Computed properties of Al2BiO5 (C2/c)

This crystal was derived from In2BiO5 (C2/c) by replacing In by Al.

We optimised the atoms and lattice with plane-wave r2SCAN in VASP, keeping the symmetry. For comparison we relaxed it with the machine-learned potential MACE-MPA-0.

Computing times, on virtual CPUs of a shared Intel Xeon server
Method | k-points | One run
r2SCAN (VASP) | 7×7×5 | 3.6 min on 6 CPUs
HSE06 (VASP) | 4×4×3 | 29 min on 16 CPUs
MACE-MPA-0 | n/a | under 1 s on 1 CPU
One run is the wall time to compute the 16-atom cell from scratch, at fixed geometry with those k-points, plus any analysis of its bands, orbitals and charges, which differs between methods.

A machine-learned potential finds that this structure, once disturbed, distorts and gains at least 6 meV per atom.

The crystal is monoclinic (C2/c). Its primitive cell in POSCAR format:
Al2BiO5
1.0
4.8034 -2.6951 -0.0508
4.8034 2.6951 -0.0508
-2.4748 0 6.8217
O Al Bi
10 4 2
Direct
0.2417 0.7583 0.25
0.7583 0.2417 0.75
0.706 0.4572 0.4373
0.294 0.5428 0.5627
0.5428 0.294 0.0627
0.4572 0.706 0.9373
0.0217 0.393 0.1866
0.9783 0.607 0.8134
0.607 0.9783 0.3134
0.393 0.0217 0.6866
0.6351 0.6208 0.2089
0.3649 0.3792 0.7911
0.3792 0.3649 0.2911
0.6208 0.6351 0.7089
0 0 0
0 0 0.5

Al has 6 O at 1.82 to 2.02 Å; Bi has 6 O at 2.22 to 2.27 Å.

Property | Method and value
Formation energy (eV/atom) | r2SCAN gives −2.349, MACE-MPA-0 gives −2.290
Volume per atom (Å³) | r2SCAN gives 11.00, MACE-MPA-0 gives 11.37

It has no band gap in r2SCAN.

At 0 K, MACE-MPA-0 finds it unstable, with imaginary vibration at the zone centre (down to 130i cm⁻¹).